Relaxed structures from a DFT study of interstitial Cu in As2Se3 (C2/m)

They can include metastable forms and reference structures, such as a clean host or a free molecule. Learned potentials proposed many of the starting structures, and made any amorphous part.

A periodic cell (As20CuSe30, charge +1), relaxed in r2SCAN+rVV10:
51
Lattice="-0.8078 0 9.4708 6.8407 -9.333 0.0162 6.8407 9.333 0.0162" pbc="T T T"
Se 4.965 -5.575 0.346
Se 11.828 0.043 0.318
Se 5.049 1.854 0.275
Se 5.067 5.651 0.252
Se 5.014 -1.891 0.354
As 9.574 -3.653 1.193
As 9.483 0.056 1.226
As 2.695 1.804 1.215
As 2.765 -1.918 1.306
As 9.486 3.725 1.355
Se 7.13 -7.403 2.747
Se 7.026 -0.027 2.733
Se 7.089 -3.739 2.767
Se 7.042 3.762 2.773
Se 7.081 7.496 2.855
Se 10.223 -1.784 3.14
Se 3.479 -3.75 3.177
Se 3.494 -0.011 3.203
Se 10.224 1.881 3.154
Se 3.514 3.687 3.327
As 8.014 -5.578 4.13
As 7.997 -1.852 4.114
As 1.298 0.059 4.132
As 8.004 1.853 4.064
As 8.124 5.577 4.157
Cu 5.328 7.223 4.473
As 4.522 5.109 5.111
As 4.817 -1.892 5.412
As 4.815 1.701 5.391
As 4.882 -5.538 5.469
As 11.762 0.227 5.519
Se 9.348 -3.771 6.313
Se 2.565 -1.848 6.271
Se 9.473 0.058 6.295
Se 2.589 1.833 6.335
Se 9.438 3.769 6.291
Se 5.793 3.615 6.623
Se 5.785 -3.691 6.824
Se 5.796 -0.08 6.825
Se 5.868 7.73 6.773
Se 5.829 -7.261 6.938
As 10.318 -1.824 8.052
As 3.374 -0.017 8.15
As 3.291 -3.766 8.178
As 10.172 1.905 8.207
As 3.401 3.718 8.166
Se 7.914 -5.608 9.128
Se 7.874 -1.894 9.133
Se 7.815 1.912 9.139
Se 1.031 0.033 9.197
Se 7.825 5.643 9.174

A periodic cell (As20CuSe30, charge +3), relaxed in r2SCAN+rVV10:
51
Lattice="-0.8078 0 9.4708 6.8407 -9.333 0.0162 6.8407 9.333 0.0162" pbc="T T T"
Cu 6.832 -3.733 0.027
Se 5.075 -5.543 0.239
Se 5.083 -1.935 0.246
Se 11.844 0.048 0.36
Se 5.001 1.824 0.351
Se 5.035 5.603 0.378
As 2.677 -1.908 1.298
As 9.518 3.769 1.316
As 9.521 0.075 1.397
As 2.677 1.791 1.376
As 9.597 -3.732 1.481
Se 7.085 3.736 2.641
Se 7.089 7.465 2.63
Se 7.027 -7.498 2.665
Se 7.007 -3.735 2.715
Se 7.031 0.028 2.669
Se 3.402 -3.728 3.15
Se 3.393 0.034 3.159
Se 10.236 1.84 3.185
Se 10.228 -1.844 3.313
Se 3.381 3.7 3.291
As 1.134 -0.014 4.026
As 7.978 1.879 4.047
As 7.949 -5.646 4.063
As 7.955 -1.825 4.066
As 8.011 5.6 4.065
As 4.907 -5.648 5.477
As 4.91 -1.813 5.482
As 11.754 -0.016 5.534
As 4.916 1.884 5.524
As 4.892 5.597 5.509
Se 2.636 -1.826 6.218
Se 9.474 3.705 6.229
Se 9.482 -3.738 6.382
Se 9.482 0.015 6.356
Se 2.644 1.843 6.351
Se 5.854 -3.732 6.815
Se 5.841 -7.492 6.888
Se 5.843 0.029 6.894
Se 5.8 3.734 6.944
Se 5.804 7.463 6.929
As 3.256 -3.733 8.071
As 10.174 -1.91 8.25
As 3.333 0.082 8.151
As 10.174 1.782 8.161
As 3.332 3.78 8.235
Se 1.014 0.039 9.175
Se 7.857 1.82 9.2
Se 7.819 5.596 9.174
Se 7.771 -5.533 9.28
Se 7.78 -1.923 9.282

A periodic cell (As20CuSe30, charge -1), relaxed in r2SCAN+rVV10:
51
Lattice="-0.8078 0 9.4708 6.8407 -9.333 0.0162 6.8407 9.333 0.0162" pbc="T T T"
Se 5.12 5.681 0.243
Se 5.023 -5.642 0.335
Se 5.054 -1.893 0.258
Se 11.886 0.031 0.317
Se 5.099 1.947 0.309
As 2.784 1.888 1.127
As 2.845 -1.906 1.291
As 9.563 3.677 1.275
As 9.677 -3.534 1.352
As 9.604 -0.086 1.377
Se 7.012 -3.791 2.711
Se 6.95 0.011 2.67
Se 7.104 3.792 2.834
Se 7.173 -7.421 2.878
Se 7.215 7.505 2.896
Se 3.623 -3.754 3.207
Se 10.142 -1.819 3.157
Se 10.255 1.838 3.24
Se 3.631 0.006 3.271
Se 3.549 3.737 3.374
As 8.008 1.832 4.07
As 8.025 -5.543 4.165
As 7.242 -1.865 4.239
As 1.434 0.047 4.227
As 8.263 5.581 4.196
Cu 5.336 7.284 4.329
As 4.855 -1.904 5.059
As 4.571 5.167 5.147
As 4.814 1.733 5.335
As 4.853 -5.568 5.407
As 11.637 0.198 5.484
Se 9.383 -3.724 6.343
Se 9.382 0.039 6.327
Se 2.588 1.842 6.278
Se 9.412 3.769 6.259
Se 2.222 -1.863 6.543
Se 5.821 3.649 6.643
Se 5.761 -3.672 6.673
Se 5.731 -0.134 6.676
Se 5.741 7.693 6.772
Se 5.814 -7.308 6.863
As 3.278 -3.678 8.026
As 10.286 -1.829 8.008
As 3.283 -0.145 7.965
As 3.455 3.757 8.23
As 10.199 1.868 8.268
Se 7.95 -5.655 9.119
Se 7.858 -1.899 9.247
Se 7.852 1.955 9.165
Se 7.876 5.624 9.248
Se 1.047 0.03 9.267

A periodic cell (As20CuSe30, atomic moments summing to 0.6 μB), relaxed in r2SCAN+rVV10:
51
Lattice="-0.8078 0 9.4708 6.8407 -9.333 0.0162 6.8407 9.333 0.0162" pbc="T T T"
Se 5.001 -5.597 0.325
Se 5.002 -1.868 0.325
Se 11.851 0.02 0.37
Se 5.009 1.851 0.357
Se 5.001 5.602 0.358
As 9.464 -3.733 1.194
As 2.704 -1.873 1.28
As 9.534 0.01 1.327
As 2.691 1.861 1.312
As 9.542 3.743 1.294
Se 6.998 -7.404 2.7
Se 7.001 -3.735 2.689
Se 7.003 -0.065 2.702
Se 7.042 3.847 2.746
Se 7.045 7.356 2.743
Cu 5.224 5.601 3.095
Se 3.501 -3.733 3.158
Se 10.274 -1.863 3.208
Se 3.314 0.028 3.224
Se 10.154 1.838 3.24
Se 3.429 3.728 3.193
As 7.985 -5.548 4.027
As 7.99 -1.923 4.027
As 1.063 0.089 4.025
As 7.905 1.775 4.043
As 8.138 5.6 4.111
As 4.874 -5.588 5.425
As 4.876 -1.876 5.426
As 11.73 0.047 5.471
As 4.894 1.819 5.458
As 5.019 5.599 5.583
Se 9.574 -3.733 6.267
Se 2.619 -1.864 6.278
Se 9.47 -0.003 6.312
Se 2.634 1.87 6.298
Se 9.458 3.733 6.292
Se 5.823 -7.412 6.798
Se 5.821 -3.733 6.768
Se 5.826 -0.053 6.801
Se 5.887 3.611 6.835
Se 5.884 7.591 6.831
As 3.309 -3.734 8.1
As 10.207 -1.821 8.146
As 3.37 3.686 8.132
As 3.358 -0.01 8.199
As 10.199 1.875 8.214
Se 7.872 -5.6 9.1
Se 7.871 -1.871 9.1
Se 7.856 5.599 9.136
Se 1.025 0.005 9.155
Se 7.866 1.86 9.171

A periodic cell (As20CuSe30, charge +2, atomic moments summing to 0.7 μB), relaxed in r2SCAN+rVV10:
51
Lattice="-0.8078 0 9.4708 6.8407 -9.333 0.0162 6.8407 9.333 0.0162" pbc="T T T"
Cu 6.839 -3.734 0.025
Se 5.054 -5.559 0.284
Se 5.06 -1.911 0.286
Se 5.004 1.84 0.348
Se 11.846 0.031 0.359
Se 5.047 5.601 0.363
As 2.677 -1.9 1.323
As 9.516 3.764 1.339
As 9.614 -3.733 1.437
As 9.526 0.071 1.386
As 2.683 1.794 1.368
Se 7.033 -7.496 2.684
Se 7.023 -3.733 2.693
Se 7.036 0.027 2.686
Se 7.075 3.741 2.696
Se 7.079 7.458 2.691
Se 3.414 -3.732 3.184
Se 3.403 0.013 3.182
Se 10.246 1.856 3.204
Se 10.244 -1.845 3.291
Se 3.398 3.706 3.272
As 7.974 -5.632 4.052
As 7.979 -1.836 4.054
As 1.149 -0.01 4.051
As 7.992 1.876 4.069
As 8.032 5.599 4.102
As 4.881 -5.634 5.49
As 4.887 -1.83 5.491
As 11.723 -0.011 5.5
As 4.884 1.878 5.487
As 4.855 5.598 5.458
Se 2.622 -1.836 6.247
Se 2.625 1.858 6.342
Se 9.457 3.709 6.263
Se 9.463 -3.735 6.359
Se 9.464 0.005 6.352
Se 5.842 -3.733 6.84
Se 5.833 -7.494 6.861
Se 5.836 0.029 6.865
Se 5.802 3.74 6.866
Se 5.804 7.457 6.859
As 3.248 -3.733 8.115
As 10.187 -1.9 8.225
As 3.337 0.075 8.162
As 10.177 1.792 8.175
As 3.344 3.768 8.209
Se 1.017 0.024 9.181
Se 7.857 1.838 9.202
Se 7.816 5.598 9.188
Se 7.805 -5.558 9.25
Se 7.811 -1.905 9.252

A periodic cell (As20CuSe30, charge +3), relaxed in r2SCAN+rVV10:
51
Lattice="-0.8078 0 9.4708 6.8407 -9.333 0.0162 6.8407 9.333 0.0162" pbc="T T T"
Se 5.057 -5.535 0.178
Se 5.063 -1.935 0.168
Se 11.833 0.046 0.283
Se 4.993 1.83 0.277
Se 5.035 5.602 0.309
As 2.655 -1.918 1.231
As 9.519 0.068 1.316
As 2.673 1.795 1.299
As 9.497 3.78 1.252
As 9.593 -3.736 1.407
Se 7.034 -7.489 2.592
Se 7.027 -3.735 2.636
Se 7.037 0.019 2.591
Se 7.068 3.729 2.564
Se 7.079 7.466 2.557
Se 3.393 -3.732 3.09
Se 3.362 0.025 3.087
Se 10.208 1.837 3.11
Se 10.213 -1.857 3.234
Se 3.368 3.711 3.207
As 7.944 -5.638 4.002
As 7.947 -1.832 4.002
As 1.111 -0.011 3.96
As 7.951 1.875 3.974
As 7.997 5.595 3.983
As 4.889 -5.657 5.389
As 4.892 -1.805 5.394
As 11.744 -0.026 5.448
As 4.902 1.892 5.441
As 4.9 5.601 5.434
Se 2.632 -1.834 6.155
Se 9.47 3.708 6.162
Se 9.484 -3.737 6.3
Se 9.486 0.008 6.299
Se 2.642 1.859 6.285
Se 5.835 -3.734 6.727
Se 5.805 -7.496 6.811
Se 5.807 0.029 6.821
Se 5.806 7.465 6.846
Se 5.8 3.737 6.856
As 3.235 -3.735 8.004
As 3.327 0.075 8.096
As 10.169 1.796 8.106
As 10.173 -1.925 8.174
As 3.338 3.794 8.159
Se 1.002 0.03 9.117
Se 7.847 1.822 9.139
Se 7.797 5.592 9.103
Se 7.784 -5.545 9.203
Se 7.785 -1.926 9.2
Cu 6.034 -3.748 9.311

A periodic cell (As20CuSe30, charge +1), relaxed in r2SCAN+rVV10:
51
Lattice="-0.8078 0 9.4708 6.8407 -9.333 0.0162 6.8407 9.333 0.0162" pbc="T T T"
Se 5.035 -1.89 0.3
Se 5.04 5.61 0.289
Se 5.188 -5.551 0.42
Se 12.029 -0.061 0.429
Se 5.024 1.86 0.369
As 9.551 -3.763 1.299
As 2.711 -1.854 1.294
As 9.502 0.015 1.308
As 2.702 1.858 1.284
As 9.502 3.716 1.309
Se 7.118 3.779 2.647
Se 7.019 -7.472 2.669
Se 7.072 -3.748 2.663
Se 7.124 -0.064 2.652
Se 7.062 7.47 2.66
Se 3.462 -3.701 3.242
Se 3.403 0.003 3.207
Se 10.241 1.864 3.229
Se 3.409 3.709 3.207
Se 10.316 -1.912 3.277
As 7.988 -5.63 4.018
As 1.141 0.016 3.999
As 8.001 1.859 4.038
As 8.053 -1.908 4.078
As 8.045 5.625 4.065
As 4.713 -5.553 5.322
As 11.522 -0.074 5.306
As 4.79 5.567 5.348
As 4.809 -1.855 5.36
As 4.846 1.858 5.386
Se 9.281 -0.122 6.204
Se 9.298 3.847 6.202
Se 2.591 -1.856 6.348
Se 2.615 1.856 6.309
Se 9.418 -3.763 6.361
Se 5.784 -7.472 6.699
Se 5.765 -3.742 6.678
Se 5.835 -0.005 6.729
Se 5.831 3.718 6.727
Se 5.749 7.461 6.655
Cu 8.795 1.867 7.39
As 3.32 -3.66 8.117
As 10.16 -1.956 8.128
As 3.395 0.015 8.164
As 3.401 3.7 8.159
As 10.836 1.862 8.487
Se 1.058 -0.01 9.133
Se 7.902 -5.602 9.156
Se 7.861 -1.882 9.176
Se 7.864 5.6 9.169
Se 7.602 1.858 9.388

A periodic cell (As20CuSe30, charge +1), relaxed in r2SCAN+rVV10:
51
Lattice="-0.8078 0 9.4708 6.8407 -9.333 0.0162 6.8407 9.333 0.0162" pbc="T T T"
Se 5.024 -5.589 0.267
Se 5.016 -1.866 0.262
Se 11.779 0.006 0.294
Se 4.921 1.853 0.272
Se 5.168 5.586 0.358
Cu 8.013 -3.731 0.612
As 9.418 0.047 1.185
As 2.56 1.815 1.175
As 2.686 -1.861 1.314
As 9.536 3.728 1.33
As 10.065 -3.734 1.722
Se 7.006 -7.439 2.734
Se 6.954 -3.735 2.731
Se 7.011 -0.025 2.707
Se 7.085 3.751 2.699
Se 7.091 7.439 2.709
Se 3.457 -3.734 3.208
Se 10.31 -1.811 3.249
Se 3.398 0.039 3.166
Se 10.243 1.812 3.2
Se 3.469 3.677 3.233
As 7.978 -1.855 4.047
As 1.18 -0.014 4.045
As 8.014 1.878 4.046
As 7.993 -5.616 4.073
As 8.067 5.592 4.114
As 4.774 -5.605 5.355
As 4.767 -1.863 5.361
As 4.915 1.881 5.439
As 11.769 -0.017 5.46
As 4.895 5.597 5.456
Se 2.639 1.917 6.226
Se 9.449 -3.73 6.267
Se 2.543 -1.861 6.252
Se 9.491 -0.052 6.262
Se 9.397 3.716 6.278
Se 5.754 -3.733 6.704
Se 5.794 -7.455 6.776
Se 5.769 -0.009 6.791
Se 5.829 3.745 6.82
Se 5.833 7.446 6.822
As 3.316 -3.737 8.141
As 10.077 -1.829 8.114
As 3.234 3.706 8.108
As 3.352 -0.022 8.156
As 10.21 1.882 8.171
Se 7.713 -5.753 8.962
Se 7.714 -1.707 8.96
Se 0.968 -0.054 9.16
Se 7.831 1.916 9.167
Se 7.85 5.587 9.2

A periodic cell (As20CuSe30, atomic moments summing to 0.6 μB), relaxed in r2SCAN+rVV10:
51
Lattice="-0.8078 0 9.4708 6.8407 -9.333 0.0162 6.8407 9.333 0.0162" pbc="T T T"
Se 4.936 -1.932 0.318
Se 5.004 1.802 0.289
Se 5.017 5.562 0.341
Se 4.939 -5.602 0.368
Se 11.78 0.021 0.396
As 9.52 -3.788 1.226
As 2.673 1.838 1.216
As 9.421 0.001 1.26
As 2.62 -1.874 1.352
As 9.532 3.705 1.35
Se 7.017 -3.813 2.75
Se 7.004 -0.054 2.737
Se 7.058 -7.433 2.767
Se 7.056 7.448 2.812
Se 7.019 3.697 2.863
Se 10.207 -1.876 3.065
Se 3.448 -3.77 3.151
Se 3.419 -0.022 3.155
Se 10.232 1.797 3.168
Se 3.427 3.718 3.158
As 7.987 -1.921 4.022
As 8.028 -5.608 4.126
As 1.207 0.015 4.073
As 8.045 1.782 4.132
As 8.115 5.595 4.183
Cu 5.358 4.187 4.568
As 4.719 6.353 5.212
As 4.853 -5.644 5.462
As 4.857 -1.971 5.472
As 4.989 1.668 5.513
As 11.871 0.004 5.636
Se 9.407 3.659 6.238
Se 9.53 -3.661 6.307
Se 2.566 -1.916 6.252
Se 9.556 -0.03 6.314
Se 2.679 1.829 6.266
Se 5.771 -3.812 6.831
Se 5.937 3.46 6.775
Se 5.851 -7.357 6.93
Se 5.818 -0.25 6.919
Se 5.937 7.553 7.025
As 3.463 3.697 8.05
As 3.232 -3.747 8.191
As 10.194 -1.887 8.236
As 3.324 -0.047 8.182
As 10.14 1.825 8.202
Se 7.905 -5.647 9.059
Se 7.845 -1.924 9.089
Se 7.808 1.836 9.136
Se 0.972 -0.017 9.156
Se 7.785 5.574 9.192

A periodic cell (As20CuSe30, charge -1), relaxed in r2SCAN+rVV10:
51
Lattice="-0.8078 0 9.4708 6.8407 -9.333 0.0162 6.8407 9.333 0.0162" pbc="T T T"
Se 11.94 0.046 0.34
Se 5.098 5.619 0.323
Se 5.069 -5.559 0.438
Se 5.035 -1.808 0.466
Se 5.022 1.938 0.5
As 9.589 -3.685 1.321
As 2.679 -1.808 1.281
As 9.659 0.052 1.335
As 9.481 3.811 1.399
As 2.613 1.891 1.478
Se 6.866 7.486 2.354
Se 7.103 -3.494 2.607
Se 7.012 3.604 2.561
Se 6.964 -7.204 2.742
Se 7.116 0.046 2.679
Se 3.289 -3.655 3.204
Se 3.309 -0.119 3.241
Se 10.341 -1.807 3.285
Se 10.276 1.965 3.293
Se 3.378 3.756 3.257
As 7.838 5.932 3.943
As 7.903 -5.429 4.013
As 7.956 1.948 4.016
As 8.039 -1.763 4.052
As 1.248 -0.887 4.306
Cu 0.676 1.331 4.925
As 11.598 0.022 5.337
As 4.893 -5.484 5.441
As 4.869 1.87 5.392
As 4.815 5.596 5.406
As 4.97 -1.805 5.569
Se 2.626 1.854 6.341
Se 9.465 -3.706 6.361
Se 9.445 0.057 6.377
Se 9.522 3.819 6.368
Se 2.77 -1.81 6.52
Se 5.9 -7.417 6.658
Se 5.837 3.707 6.719
Se 5.815 7.5 6.686
Se 5.946 -3.702 6.842
Se 5.932 0.126 6.791
As 10.259 -1.829 8.15
As 10.217 1.966 8.22
As 3.461 -3.739 8.308
As 3.41 0.067 8.291
As 3.397 3.75 8.295
Se 1.062 0.056 9.126
Se 7.935 5.587 9.121
Se 7.912 -5.537 9.245
Se 7.957 -1.804 9.205
Se 7.963 1.88 9.157

A periodic cell (As20CuSe30, charge +1), relaxed in r2SCAN+rVV10:
51
Lattice="-0.8078 0 9.4708 6.8407 -9.333 0.0162 6.8407 9.333 0.0162" pbc="T T T"
Se 11.872 0.016 0.316
Se 4.99 1.799 0.302
Se 5.068 5.541 0.268
Se 4.986 -5.584 0.372
Se 4.94 -1.912 0.353
As 9.579 -3.828 1.21
As 2.641 1.801 1.218
As 2.624 -1.868 1.345
As 9.514 0.056 1.258
As 9.582 3.777 1.351
Se 7.036 -7.445 2.742
Se 7.099 -3.744 2.785
Se 7.124 -0.084 2.769
Se 7.032 7.433 2.799
Se 7.07 3.688 2.864
Se 3.38 -0.032 3.143
Se 3.397 3.636 3.143
Se 3.458 -3.732 3.17
Se 10.314 1.863 3.206
Se 10.357 -1.83 3.35
As 8.01 -5.628 4.13
As 1.164 0.008 4.066
As 8.018 -1.905 4.15
As 8.126 1.8 4.167
As 8.112 5.611 4.178
Cu 5.346 3.994 4.5
As 4.53 6.095 5.131
As 4.825 -5.592 5.454
As 4.876 -1.953 5.493
As 11.674 0.166 5.455
As 4.943 1.62 5.52
Se 9.361 -3.703 6.328
Se 2.584 -1.917 6.268
Se 2.649 1.797 6.286
Se 9.397 3.697 6.28
Se 9.433 0.021 6.357
Se 5.805 7.585 6.645
Se 5.786 -3.793 6.85
Se 5.883 3.451 6.785
Se 5.8 -7.388 6.875
Se 5.827 -0.233 6.958
As 3.486 3.675 8.049
As 3.258 -3.721 8.193
As 10.228 -1.862 8.205
As 3.317 -0.053 8.197
As 10.182 1.865 8.194
Se 7.885 -5.588 9.14
Se 7.909 -1.891 9.139
Se 0.96 -0.044 9.131
Se 7.843 1.807 9.225
Se 7.798 5.552 9.179

A periodic cell (As40CuSe60, charge +3), relaxed in r2SCAN+rVV10:
101
Lattice="-13.6814 0 -0.0324 -6.0329 9.333 -9.487 -6.0329 -9.333 -9.487" pbc="T T T"
Se -13.891 0.016 -18.643
As -16.254 -0.015 -17.678
Se -11.851 -1.855 -16.272
Se -18.683 0 -16.257
Se -11.833 1.86 -16.298
Se -22.291 0.011 -15.87
Se -15.458 -1.87 -15.81
Se -15.467 1.881 -15.814
As -10.847 3.729 -14.968
As -10.849 -3.723 -14.916
As -17.697 -1.865 -14.89
As -10.85 0.005 -14.911
As -17.688 1.864 -14.871
As -14.097 -3.751 -13.634
As -14.092 0.002 -13.629
As -20.931 1.861 -13.59
As -14.082 3.731 -13.611
As -20.933 -1.864 -13.531
Se -9.499 -5.594 -12.662
Se -16.305 -3.729 -12.673
Se -9.49 -1.856 -12.66
Se -16.312 -0.016 -12.685
Se -16.321 3.735 -12.69
Se -9.489 1.854 -12.63
Se -9.485 5.589 -12.616
Se -13.133 -5.632 -12.208
Se -13.114 -1.883 -12.243
Se -19.946 0.007 -12.203
Se -13.096 1.865 -12.243
Se -19.927 3.721 -12.229
Se -13.099 5.593 -12.223
Se -19.947 -3.754 -12.094
As -15.505 -1.864 -10.851
As -8.754 -7.531 -10.775
As -15.527 -5.601 -10.845
As -8.862 -3.746 -10.805
As -8.735 0.055 -10.782
As -15.525 1.881 -10.822
As -8.709 3.758 -10.765
As -15.541 5.601 -10.836
As -8.716 7.439 -10.763
Se -17.888 1.85 -9.857
Se -17.902 5.596 -9.865
Se -11.097 -7.49 -9.799
Se -17.918 -5.576 -9.838
Se -11.14 -3.743 -9.792
Se -17.889 -1.884 -9.843
Se -11.08 0.004 -9.814
Se -11.062 3.737 -9.818
Se -11.069 7.454 -9.808
Cu -6.034 -3.733 -9.488
Se -14.666 -7.471 -9.199
Se -7.857 -5.583 -9.17
Se -14.606 -3.724 -9.219
Se -7.828 -1.891 -9.175
Se -14.65 0.023 -9.214
Se -7.851 1.854 -9.151
Se -14.677 3.745 -9.205
Se -14.683 7.461 -9.194
Se -7.845 5.603 -9.149
As -17.03 3.76 -8.25
As -17.011 -7.522 -8.231
As -10.241 -5.604 -8.162
As -16.885 -3.721 -8.209
As -10.219 -1.866 -8.168
As -16.993 0.064 -8.237
As -10.211 1.881 -8.202
As -10.206 5.598 -8.177
As -17.037 7.44 -8.248
Se -5.8 -3.713 -6.918
Se -12.632 -5.584 -6.769
Se -12.614 -1.836 -6.803
Se -5.789 0.038 -6.824
Se -12.655 1.891 -6.787
Se -5.815 3.745 -6.79
Se -12.647 5.606 -6.791
Se -16.257 -5.612 -6.352
Se -16.247 -1.873 -6.35
Se -16.248 1.865 -6.375
Se -16.262 5.61 -6.396
Se -9.442 -3.738 -6.339
Se -9.432 -0.024 -6.341
Se -9.425 3.716 -6.335
As -4.807 -1.831 -5.484
As -11.65 -3.716 -5.377
As -11.656 0.026 -5.409
As -4.81 1.885 -5.433
As -11.663 3.74 -5.415
As -14.898 -3.744 -4.097
As -8.051 -1.874 -4.111
As -14.904 -0.019 -4.092
As -8.059 1.84 -4.116
As -14.906 3.697 -4.042
Se -10.289 -1.851 -3.191
Se -10.282 1.89 -3.183
Se -3.466 0 -3.15
Se -13.898 -1.878 -2.734
Se -7.059 -0.025 -2.738
Se -13.925 1.827 -2.702
As -9.503 -0.016 -1.322
Se -11.862 0.012 -0.375

A periodic cell (As40CuSe60, charge +2, atomic moments summing to 0.7 μB), relaxed in r2SCAN+rVV10:
101
Lattice="-13.6814 0 -0.0324 -6.0329 9.333 -9.487 -6.0329 -9.333 -9.487" pbc="T T T"
Se -13.88 0.008 -18.662
As -16.228 -0.008 -17.686
Se -11.864 -1.858 -16.26
Se -18.684 0.003 -16.278
Se -11.847 1.858 -16.263
Se -15.451 -1.869 -15.82
Se -22.296 0.005 -15.844
Se -15.45 1.871 -15.823
As -10.863 -3.726 -14.9
As -17.691 -1.864 -14.911
As -10.859 -0.004 -14.892
As -17.68 1.861 -14.9
As -10.844 3.721 -14.918
As -14.107 -3.741 -13.604
As -20.941 -1.854 -13.58
As -14.102 0.005 -13.597
As -20.924 1.871 -13.606
As -14.091 3.731 -13.586
Se -9.498 -5.597 -12.666
Se -16.33 -3.729 -12.674
Se -9.495 -1.859 -12.663
Se -16.332 -0.004 -12.674
Se -9.487 1.862 -12.653
Se -16.331 3.736 -12.678
Se -9.478 5.596 -12.65
Se -13.132 -5.614 -12.199
Se -19.946 -3.743 -12.166
Se -13.123 -1.873 -12.212
Se -19.936 0.009 -12.235
Se -13.099 1.864 -12.219
Se -19.918 3.726 -12.237
Se -13.093 5.596 -12.216
As -8.728 -7.511 -10.806
As -15.552 -5.598 -10.83
As -8.836 -3.739 -10.839
As -15.543 -1.866 -10.832
As -8.72 0.039 -10.805
As -15.555 1.875 -10.811
As -8.709 3.747 -10.785
As -15.552 5.598 -10.816
As -8.71 7.448 -10.785
Se -11.064 -7.475 -9.818
Se -17.933 -5.585 -9.82
Se -11.108 -3.738 -9.808
Se -17.923 -1.881 -9.822
Se -11.06 -0.001 -9.82
Se -17.904 1.859 -9.836
Se -11.054 3.733 -9.827
Se -17.904 5.598 -9.849
Se -11.055 7.461 -9.825
Cu -6.036 -3.733 -9.49
Se -14.691 -7.465 -9.19
Se -7.828 -5.585 -9.19
Se -14.644 -3.728 -9.202
Se -7.818 -1.881 -9.191
Se -14.687 0.008 -9.192
Se -7.846 1.863 -9.17
Se -14.695 3.738 -9.186
Se -7.846 5.602 -9.162
Se -14.696 7.467 -9.183
As -17.031 -7.505 -8.206
As -10.208 -5.601 -8.178
As -16.915 -3.727 -8.17
As -10.2 -1.868 -8.18
As -17.024 0.044 -8.206
As -10.195 1.877 -8.202
As -17.04 3.751 -8.225
As -10.198 5.601 -8.194
As -17.041 7.453 -8.225
Se -12.627 -5.594 -6.797
Se -5.805 -3.724 -6.845
Se -12.618 -1.852 -6.81
Se -5.811 0.025 -6.778
Se -12.653 1.877 -6.793
Se -5.831 3.737 -6.773
Se -12.657 5.604 -6.795
Se -16.26 1.864 -6.354
Se -16.272 5.604 -6.36
Se -16.256 -5.607 -6.348
Se -9.421 -3.738 -6.336
Se -16.254 -1.87 -6.345
Se -9.415 -0.01 -6.34
Se -9.419 3.727 -6.336
As -11.643 -3.725 -5.405
As -4.811 -1.837 -5.429
As -11.644 0.018 -5.42
As -4.823 1.885 -5.407
As -11.657 3.74 -5.426
As -14.888 -3.74 -4.11
As -8.059 -1.873 -4.097
As -14.894 -0.018 -4.116
As -8.072 1.849 -4.103
As -14.908 3.703 -4.094
Se -10.298 -1.861 -3.187
Se -3.457 0.002 -3.169
Se -10.302 1.877 -3.183
Se -13.886 -1.871 -2.75
Se -7.065 -0.01 -2.729
Se -13.907 1.841 -2.745
As -9.522 -0.01 -1.321
Se -11.871 0.003 -0.353

A periodic cell (As40CuSe60, charge +1), relaxed in r2SCAN+rVV10:
101
Lattice="-13.6814 0 -0.0324 -6.0329 9.333 -9.487 -6.0329 -9.333 -9.487" pbc="T T T"
Se -13.908 0.014 -18.678
As -16.247 0.001 -17.703
Se -11.834 -1.865 -16.26
Se -18.712 0.002 -16.291
Se -11.87 1.887 -16.229
Se -22.298 0.025 -15.862
Se -15.466 -1.86 -15.85
Se -15.477 1.864 -15.831
As -10.841 -3.73 -14.875
As -17.707 -1.87 -14.92
As -10.831 -0.004 -14.873
As -17.721 1.869 -14.92
As -10.863 3.716 -14.883
As -14.124 -3.729 -13.673
As -20.982 -1.852 -13.688
As -14.09 -0.004 -13.664
As -14.145 3.739 -13.664
As -20.929 1.862 -13.62
Se -9.532 -5.599 -12.707
Se -16.378 -3.731 -12.739
Se -9.532 -1.861 -12.709
Se -16.324 -0.028 -12.705
Se -9.515 1.877 -12.711
Se -16.375 3.738 -12.72
Se -9.497 5.605 -12.675
Se -13.115 -5.585 -12.301
Se -19.974 -3.731 -12.324
Se -13.115 -1.874 -12.302
Se -19.967 0.001 -12.286
Se -13.129 1.876 -12.267
Se -13.126 5.603 -12.303
Se -19.939 3.73 -12.246
As -15.649 -5.636 -10.913
As -8.746 -3.731 -10.862
As -15.651 -1.827 -10.914
As -15.582 5.603 -10.855
As -8.749 -7.47 -10.818
As -8.749 0.009 -10.818
As -15.536 1.904 -10.849
As -8.744 3.742 -10.819
As -8.742 7.466 -10.817
Se -18.022 -5.757 -10.061
Se -18.023 -1.706 -10.06
Se -11.073 -3.73 -9.856
Se -17.923 1.908 -9.866
Se -11.079 3.738 -9.853
Se -11.077 7.469 -9.852
Se -11.087 -7.458 -9.848
Se -11.087 -0.003 -9.848
Se -17.909 5.603 -9.845
Se -14.757 -7.474 -9.251
Se -14.759 0.014 -9.251
Se -7.879 -5.596 -9.213
Se -14.516 -3.731 -9.177
Se -7.88 -1.861 -9.213
Se -7.877 1.86 -9.192
Se -14.69 3.742 -9.227
Se -7.873 5.603 -9.193
Se -14.69 7.464 -9.227
Cu -18.502 -3.733 -8.919
As -17.126 -7.511 -8.359
As -17.127 0.05 -8.359
As -10.212 -5.598 -8.231
As -10.213 -1.861 -8.231
As -10.216 1.873 -8.217
As -17.032 3.747 -8.208
As -10.213 5.604 -8.221
As -17.031 7.459 -8.207
As -16.453 -3.732 -7.836
Se -12.673 -5.601 -6.797
Se -5.886 -3.729 -6.761
Se -12.674 -1.857 -6.797
Se -12.682 1.873 -6.805
Se -5.801 3.739 -6.774
Se -12.676 5.604 -6.804
Se -5.84 -0.013 -6.745
Se -16.267 1.848 -6.375
Se -9.434 3.733 -6.363
Se -16.246 5.603 -6.36
Se -16.196 -5.657 -6.299
Se -9.437 -3.729 -6.343
Se -16.197 -1.802 -6.301
Se -9.446 0.01 -6.344
As -11.67 -3.73 -5.416
As -4.832 -1.843 -5.4
As -11.691 0.005 -5.434
As -4.801 1.875 -5.389
As -11.676 3.742 -5.434
As -8.112 -1.865 -4.176
As -8.054 1.877 -4.175
As -14.95 3.724 -4.202
As -14.89 -3.729 -4.113
As -14.896 0.012 -4.133
Se -10.342 -1.864 -3.232
Se -3.482 -0.002 -3.22
Se -10.29 1.901 -3.22
Se -13.906 -1.858 -2.759
Se -7.096 -0.005 -2.778
Se -13.933 1.872 -2.801
As -9.504 -0.032 -1.363
Se -11.89 -0.033 -0.378
